Computed properties of Ba4Zn3CdSn4 (Imm2)

This crystal was modelled from BaZnSn (P63/mmc) by replacing 25% of the Zn by Cd in an ordered pattern.

How was it computed?
The DFT code relaxed the cell in r2SCAN, with the DFT code's soft PAW datasets, plane waves to 500 eV, Gaussian smearing of 0.1 eV. A copy was also relaxed with the hybrid HSE06, PBEsol and the machine-learned potential MACE-MPA-0.

Computing times, on virtual CPUs of a shared AMD EPYC server
Method | k-points | One run
r2SCAN | 7×7×7 | 3.2 min on 2 CPUs
PBEsol | 7×7×7 | 3.5 min on 1 CPU
r2SCAN+SOC | 7×7×7 | 2.7 min on 6 CPUs
HISS | 7×7×7 | 1.9 min on 16 CPUs
HSE06 | 7×7×7 | 2 min on 16 CPUs
MACE-MPA-0 | n/a | under 1 s on 1 CPU
One run is the wall time to compute the 12-atom cell from scratch, at fixed geometry with those k-points, plus any analysis of its bands, orbitals and charges, which differs between methods.

HSE06 tends to make a metal's bands too wide and its moments too large, so a GGA is often nearer to measurement. The density of states is a broadened average over interpolated bands, and can be 20% or more from the value at the Fermi level itself.

What does the calculation predict?
Property | r2SCAN | HSE06 | PBEsol | MACE-MPA-0
Formation energy (eV/atom) | −0.637 | −0.605 | −0.548 | −0.524
Volume per atom (Å³) | 32.45 | 32.66 | 31.09 | 32.96
Bulk modulus (GPa) | n/a | n/a | 39 | 32
Density of states within 0.4 eV of E_F (states/eV per atom) | 0.28 | 0.22 | 0.39 | n/a
Shear modulus (GPa) | n/a | n/a | 25 | 20
Debye temperature from elasticity (K) | n/a | n/a | 217 | 195

It has no band gap in r2SCAN. It has none in HISS or HSE06 either.

What is known of its stability?
At 0 K, r2SCAN finds no imaginary vibration at the zone centre.

Where are the atoms?
{"space_group": "Imm2 (No. 44)", "abc_angstrom": [4.751, 19.879, 8.246], "angles": [90, 90, 90], "sites": [["Cd", "2b", 0.5, 0, 0.1656], ["Zn", "2a", 0, 0, 0.6674], ["Zn", "4d", 0, 0.2495, 0.3333], ["Sn", "4d", 0, 0.2514, 0.6663], ["Sn", "2a", 0, 0, 0.3454], ["Sn", "2b", 0, 0.5, 0.3234], ["Ba", "4d", 0, 0.3734, 0.002], ["Ba", "4d", 0, 0.1253, 0.9975]]}